Relaxed structures: TiMoSiGe

In TiMoSiGe, one Ge atom in 8 was replaced by Al or Bi. All runs used one cell of 32 atoms, in which the atoms and the lattice relaxed.

TiMoSiGe (Pmm2), relaxed in r2SCAN:
{"group": "Pmm2", "cell": {"a": 2.998, "b": 7.841, "c": 5.237}, "sites": [["Ge", "2g", 0, 0.2455, 0.6349], ["Mo", "1a", 0, 0, 0.97], ["Mo", "1c", 0.5, 0, 0.4639], ["Si", "2h", 0.5, 0.2386, 0.135], ["Ti", "1b", 0, 0.5, 0.9737], ["Ti", "1d", 0.5, 0.5, 0.4587]]}

TiMoSiGe (Pmm2), relaxed in HSE06:
{"group": "Pmm2", "cell": {"a": 2.987, "b": 7.807, "c": 5.213}, "sites": [["Ge", "2g", 0, 0.2445, 0.6349], ["Mo", "1a", 0, 0, 0.97], ["Mo", "1c", 0.5, 0, 0.4641], ["Si", "2h", 0.5, 0.2375, 0.1348], ["Ti", "1b", 0, 0.5, 0.9739], ["Ti", "1d", 0.5, 0.5, 0.4586]]}

TiMoSiGe (Pmm2), relaxed in HSEsol:
{"group": "Pmm2", "cell": {"a": 2.952, "b": 7.803, "c": 5.164}, "sites": [["Ge", "2g", 0, 0.245, 0.6353], ["Mo", "1a", 0, 0, 0.9695], ["Mo", "1c", 0.5, 0, 0.464], ["Si", "2h", 0.5, 0.2383, 0.1349], ["Ti", "1b", 0, 0.5, 0.9731], ["Ti", "1d", 0.5, 0.5, 0.459]]}

Al substituting for Ge in TiMoSiGe (Pmm2), 1 in 8, relaxed in r2SCAN:
32
Lattice="-5.9567 -0.0001 -5.204 5.9567 -0.0001 -5.204 0 -7.924 -0.0001" pbc="T T T"
Mo -1.495 -7.847 -8.005
Mo 1.495 -7.847 -8.005
Ti -1.496 -4.032 -8.033
Ti 1.496 -4.032 -8.033
Ge -2.893 -1.951 -7.183
Ge 2.893 -1.951 -7.183
Ge 0 -5.969 -7.118
Al 0 -1.935 -7.054
Ge -3.011 -5.978 -7.027
Ge 3.011 -5.978 -7.027
Mo -2.982 -0.084 -5.366
Mo 2.982 -0.084 -5.366
Mo 0 -7.809 -5.333
Ti 0 -4.077 -5.315
Ti -2.974 -3.874 -5.345
Ti 2.974 -3.874 -5.345
Si -4.428 -6.033 -4.558
Si 4.428 -6.033 -4.558
Si -1.601 -6.037 -4.48
Si 1.601 -6.037 -4.48
Si -1.375 -1.896 -4.544
Si 1.375 -1.896 -4.544
Si -4.537 -1.893 -4.424
Si 4.537 -1.893 -4.424
Ti -1.491 -3.939 -2.809
Ti 1.491 -3.939 -2.809
Mo -1.493 -0.028 -2.786
Mo 1.493 -0.028 -2.786
Ge 0 -5.98 -1.966
Ge 0 -1.948 -1.863
Mo 0 -7.896 -0.17
Ti 0 -3.989 -0.141

Al substituting for Ge in TiMoSiGe (Pmm2), 1 in 8, relaxed in PBEsol:
32
Lattice="-5.886 -0.0001 -5.1289 5.886 -0.0001 -5.1289 0 -7.9745 -0.0001" pbc="T T T"
Mo -1.48 -7.913 -7.885
Mo 1.48 -7.913 -7.885
Ti -1.481 -4.041 -7.912
Ti 1.481 -4.041 -7.912
Ge -2.88 -1.966 -7.056
Ge 2.88 -1.966 -7.056
Ge -2.971 -6.012 -6.952
Ge 0 -6.002 -7.014
Ge 2.971 -6.012 -6.952
Al 0 -1.955 -6.975
Mo 0 -7.887 -5.265
Ti -2.938 -3.935 -5.27
Ti 2.938 -3.935 -5.27
Mo -2.947 -0.053 -5.287
Mo 2.947 -0.053 -5.287
Ti 0 -4.069 -5.245
Si -4.398 -6.06 -4.476
Si 4.398 -6.06 -4.476
Si -1.39 -1.916 -4.475
Si 1.39 -1.916 -4.475
Si -1.547 -6.063 -4.417
Si 1.547 -6.063 -4.417
Si -4.454 -1.916 -4.375
Si 4.454 -1.916 -4.375
Ti -1.472 -3.969 -2.767
Ti 1.472 -3.969 -2.767
Mo -1.472 -0.025 -2.744
Mo 1.472 -0.025 -2.744
Ge 0 -6.014 -1.919
Ge 0 -1.967 -1.845
Mo 0 -7.963 -0.164
Ti 0 -3.999 -0.137

Al substituting for Ge in TiMoSiGe (Pmm2), 1 in 8, relaxed in HSE06:
32
Lattice="-5.9252 -0.0001 -5.176 5.9252 -0.0001 -5.176 0 -7.9081 -0.0002" pbc="T T T"
Mo -1.492 -7.84 -7.963
Mo 1.492 -7.84 -7.963
Ti -1.488 -4.013 -7.989
Ti 1.488 -4.013 -7.989
Ge 0 -5.968 -7.071
Ge -2.896 -1.938 -7.121
Ge 2.896 -1.938 -7.121
Ge -2.99 -5.974 -7.008
Ge 2.99 -5.974 -7.008
Al 0 -1.924 -7.032
Mo 0 -7.813 -5.302
Ti 0 -4.046 -5.294
Ti -2.957 -3.893 -5.315
Ti 2.957 -3.893 -5.315
Mo -2.971 -0.059 -5.336
Mo 2.971 -0.059 -5.336
Si -4.427 -6.032 -4.52
Si -1.561 -6.035 -4.462
Si 1.561 -6.035 -4.462
Si 4.427 -6.032 -4.52
Si -1.397 -1.881 -4.518
Si 1.397 -1.881 -4.518
Si -4.486 -1.88 -4.414
Si 4.486 -1.88 -4.414
Ti -1.482 -3.936 -2.797
Ti 1.482 -3.936 -2.797
Mo -1.481 -0.023 -2.771
Mo 1.481 -0.023 -2.771
Ge 0 -5.976 -1.932
Ge 0 -1.938 -1.865
Mo 0 -7.894 -0.172
Ti 0 -3.965 -0.135

Al substituting for Ge in TiMoSiGe (Pmm2), 1 in 8, relaxed in HSEsol:
32
Lattice="-5.8781 -0.0002 -5.1303 5.8781 -0.0002 -5.1303 0 -7.8802 -0.0003" pbc="T T T"
Mo -1.482 -7.813 -7.891
Mo 1.482 -7.813 -7.891
Ti -1.478 -3.999 -7.916
Ti 1.478 -3.999 -7.916
Ge -2.874 -1.935 -7.057
Ge 2.874 -1.935 -7.057
Ge 0 -5.943 -7.009
Al 0 -1.921 -6.973
Ge -2.967 -5.95 -6.948
Ge 2.967 -5.95 -6.948
Mo 0 -7.788 -5.257
Ti -2.935 -3.882 -5.271
Ti 2.935 -3.882 -5.271
Mo -2.946 -0.058 -5.29
Mo 2.946 -0.058 -5.29
Ti 0 -4.028 -5.248
Si -4.392 -6.004 -4.482
Si 4.392 -6.004 -4.482
Si -1.388 -1.88 -4.477
Si 1.388 -1.88 -4.477
Si -1.547 -6.007 -4.422
Si 1.547 -6.007 -4.422
Si -4.448 -1.879 -4.376
Si 4.448 -1.879 -4.376
Ti -1.47 -3.922 -2.769
Ti 1.47 -3.922 -2.769
Mo -1.468 -0.024 -2.744
Mo 1.468 -0.024 -2.744
Ge 0 -5.951 -1.914
Ge 0 -1.934 -1.848
Mo 0 -7.868 -0.17
Ti 0 -3.949 -0.138

Bi substituting for Ge in TiMoSiGe (Pmm2), 1 in 8, relaxed in r2SCAN:
32
Lattice="-6.1283 0.0011 -5.3188 6.1283 0.0011 -5.3188 0 -7.7421 0.0017" pbc="T T T"
Ti -1.627 -4.002 -8.271
Ti 1.627 -4.002 -8.271
Mo -1.58 -7.623 -8.213
Mo 1.58 -7.623 -8.213
Ge -3.096 -1.888 -7.401
Ge 3.096 -1.888 -7.401
Ge 0 -5.826 -7.282
Ge -3.097 -5.842 -7.156
Ge 3.097 -5.842 -7.156
Bi 0 -1.96 -7.248
Ti -3.035 -3.75 -5.471
Ti 3.035 -3.75 -5.471
Mo -3.03 -0.1 -5.493
Mo 3.03 -0.1 -5.493
Mo 0 -7.623 -5.42
Ti 0 -4.023 -5.345
Si -4.537 -5.905 -4.725
Si 4.537 -5.905 -4.725
Si -1.656 -5.9 -4.587
Si 1.656 -5.9 -4.587
Si -4.566 -1.835 -4.585
Si 4.566 -1.835 -4.585
Si -1.434 -1.829 -4.508
Si 1.434 -1.829 -4.508
Ti -1.508 -3.91 -2.852
Ti 1.508 -3.91 -2.852
Mo -1.513 -7.693 -2.822
Mo 1.513 -7.693 -2.822
Ge 0 -5.837 -1.882
Ge 0 -1.893 -1.924
Ti 0 -3.837 -0.128
Mo 0 -0.029 -0.138

Bi substituting for Ge in TiMoSiGe (Pmm2), 1 in 8, relaxed in PBEsol:
32
Lattice="-6.0094 0.0012 -5.2303 6.0094 0.0012 -5.2303 0 -7.8444 0.0019" pbc="T T T"
Mo -1.549 -7.753 -8.067
Mo 1.549 -7.753 -8.067
Ti -1.599 -4.019 -8.124
Ti 1.599 -4.019 -8.124
Ge 0 -5.895 -7.158
Ge -3.052 -1.919 -7.229
Ge 3.052 -1.919 -7.229
Ge -3.036 -5.915 -7.067
Ge 3.036 -5.915 -7.067
Bi 0 -1.989 -7.139
Ti -2.985 -3.855 -5.379
Ti 2.985 -3.855 -5.379
Mo -2.975 -0.06 -5.402
Mo 2.975 -0.06 -5.402
Mo 0 -7.755 -5.341
Ti 0 -4.031 -5.268
Si -4.478 -5.97 -4.616
Si 4.478 -5.97 -4.616
Si -1.585 -5.963 -4.504
Si 1.585 -5.963 -4.504
Si -4.46 -1.87 -4.534
Si 4.46 -1.87 -4.534
Si -1.446 -1.866 -4.444
Si 1.446 -1.866 -4.444
Mo -1.483 -7.808 -2.78
Mo 1.483 -7.808 -2.78
Ti -1.479 -3.948 -2.806
Ti 1.479 -3.948 -2.806
Ge 0 -5.912 -1.861
Ge 0 -1.922 -1.894
Ti 0 -3.889 -0.14
Mo 0 -0.03 -0.14

Bi substituting for Ge in TiMoSiGe (Pmm2), 1 in 8, relaxed in HSE06:
32
Lattice="-6.082 0.0014 -5.2939 6.082 0.0014 -5.2939 0 -7.7326 0.0022" pbc="T T T"
Mo -1.565 -7.622 -8.168
Mo 1.565 -7.622 -8.168
Ti -1.621 -3.984 -8.231
Ti 1.621 -3.984 -8.231
Ge -3.079 -1.877 -7.33
Ge 3.079 -1.877 -7.33
Ge 0 -5.82 -7.247
Bi 0 -1.955 -7.223
Ge -3.075 -5.844 -7.143
Ge 3.075 -5.844 -7.143
Mo -3.014 -0.071 -5.466
Mo 3.014 -0.071 -5.466
Mo 0 -7.629 -5.408
Ti -3.025 -3.778 -5.438
Ti 3.025 -3.778 -5.438
Ti 0 -4.002 -5.321
Si -4.529 -5.907 -4.678
Si 4.529 -5.907 -4.678
Si -1.612 -5.904 -4.562
Si 1.612 -5.904 -4.562
Si -4.519 -1.822 -4.573
Si 4.519 -1.822 -4.573
Si -1.447 -1.817 -4.498
Si 1.447 -1.817 -4.498
Mo -1.502 -7.689 -2.812
Mo 1.502 -7.689 -2.812
Ti -1.495 -3.898 -2.844
Ti 1.495 -3.898 -2.844
Ge 0 -5.841 -1.881
Ge 0 -1.881 -1.92
Ti 0 -3.826 -0.141
Mo 0 -0.029 -0.143

Bi substituting for Ge in TiMoSiGe (Pmm2), 1 in 8, relaxed in HSEsol:
32
Lattice="-6.029 0.0012 -5.2502 6.029 0.0012 -5.2502 0 -7.7035 0.0019" pbc="T T T"
Ti -1.608 -3.964 -8.159
Ti 1.608 -3.964 -8.159
Mo -1.55 -7.597 -8.097
Mo 1.55 -7.597 -8.097
Ge -3.054 -1.874 -7.267
Ge 3.054 -1.874 -7.267
Ge 0 -5.794 -7.186
Bi 0 -1.951 -7.165
Ge -3.048 -5.819 -7.086
Ge 3.048 -5.819 -7.086
Mo 0 -7.604 -5.367
Ti -3 -3.769 -5.395
Ti 3 -3.769 -5.395
Mo -2.987 -0.069 -5.423
Mo 2.987 -0.069 -5.423
Ti 0 -3.98 -5.282
Si -4.491 -5.88 -4.638
Si 4.491 -5.88 -4.638
Si -1.595 -5.876 -4.525
Si 1.595 -5.876 -4.525
Si -4.479 -1.82 -4.537
Si -1.438 -1.817 -4.461
Si 1.438 -1.817 -4.461
Si 4.479 -1.82 -4.537
Mo -1.489 -7.661 -2.788
Mo 1.489 -7.661 -2.788
Ti -1.482 -3.883 -2.817
Ti 1.482 -3.883 -2.817
Ge 0 -5.817 -1.866
Ge 0 -1.876 -1.906
Ti 0 -3.813 -0.144
Mo 0 -0.03 -0.143
